Relaxed structures: BaBiO3

In BaBiO3, a fraction x of the Bi atoms was replaced by Sb. Every composition used one cell of 10 atoms with 2 of these sites, and the atoms and the lattice relaxed.

BaBiO3 (P-1), relaxed in r2SCAN (VASP):
{"group": "P-1", "cell": {"a": 6.15, "b": 6.151, "c": 6.176, "alpha": 119.45, "beta": 90.36, "gamma": 119.94}, "sites": [["Ba", "2i", 0.2493, 0.4937, 0.7422], ["Bi", "1a", 0, 0, 0], ["Bi", "1f", 0.5, 0, 0.5], ["O", "2i", 0.2158, 0.9957, 0.6969], ["O", "2i", 0.2631, 0.9293, 0.187], ["O", "2i", 0.297, 0.5187, 0.3004]]}

Ba2BiSbO6 (C2/m), relaxed in r2SCAN (VASP):
{"group": "C2/m", "cell": {"a": 10.467, "b": 6.042, "c": 6.096, "beta": 125.32}, "sites": [["Ba", "4i", 0.2489, 0.5, 0.2458], ["Bi", "2d", 0, 0.5, 0.5], ["O", "4i", 0.2307, 0, 0.2865], ["O", "8j", 0.0298, 0.2334, 0.8003], ["Sb", "2a", 0, 0, 0]]}
